Cr3AgS8 (C2/m)

This crystal was built from Cr3AgO8 (C2/m) by replacing O by S.

How was it computed?
We optimised the atoms and lattice with plane-wave PBEsol in VASP, keeping the symmetry. We then ran r2SCAN (VASP) and TASK (VASP) on the result.

Computing times, on virtual CPUs of a shared Intel Xeon server
Method | k-points | One run
PBEsol (VASP) | 6×6×4 | not given
r2SCAN (VASP) | 6×6×4 | not given
TASK (VASP) | 6×6×4 | not given
HSE06 (VASP) | 3×3×2 | not given
PBEsol+DMFT (w2dynamics) | 6×6×6 | 17 min on 8 CPUs
One run is the wall time to compute the 12-atom cell from scratch, at fixed geometry with those k-points, plus any analysis of its bands, orbitals and charges, which differs between methods. DMFT's k-points and times are for primitive cells, which can have fewer atoms, and one run covers its bands and all the iterations of its loop.

The formation energy's elemental references include the S8 molecule. TASK is a meta-GGA for band gaps, whose exchange depends strongly on the kinetic energy density, with LDA correlation. The density of states is a broadened average over interpolated bands, and can be 20% or more from the value at the Fermi level itself. The spins were started parallel, and another order may lie lower.

Where are the atoms?
The crystal is monoclinic (C2/m). Its primitive cell in POSCAR format:
Cr3AgS8
1.0
4.9224 -3.3262 0.1165
4.9224 3.3262 0.1165
-0.1133 0 7.2148
S Cr Ag
8 3 1
Direct
0.2347 0.2347 0.4822
0.7653 0.7653 0.5178
0.2696 0.2696 0.0181
0.7304 0.7304 0.9819
0.7563 0.2464 0.7346
0.2437 0.7536 0.2654
0.7536 0.2437 0.2654
0.2464 0.7563 0.7346
0 0 0.5
0.3675 0.3675 0.262
0.6325 0.6325 0.738
0 0 0

What does the calculation predict?
Method | Formation energy (eV/atom) | Spin moment per atom (μB) | Volume per atom (Å³) | Density of states within 0.4 eV of E_F (states/eV per atom)
PBEsol | −0.271 | 0.25 | 19.70 | 0.41
r2SCAN | n/a | 0.26 | n/a | 0.30
TASK | n/a | 0.27 | n/a | 0.30

It has no band gap in PBEsol, and the states at the Fermi level are mainly Cr d and S p. Dynamical mean-field theory (PBEsol+DMFT in w2dynamics; U = 5.7 eV and J = 0.7 eV on Cr d; a static U of 3 eV on S p) describes the paramagnet at 600 K. Such results depend on U and J, and some true Mott insulators stay metals. The paramagnet is a metal whose carriers scatter off the localised d electrons of Cr, so no mass enhancement is given. It has unscreened d moments of up to 2.9 μB.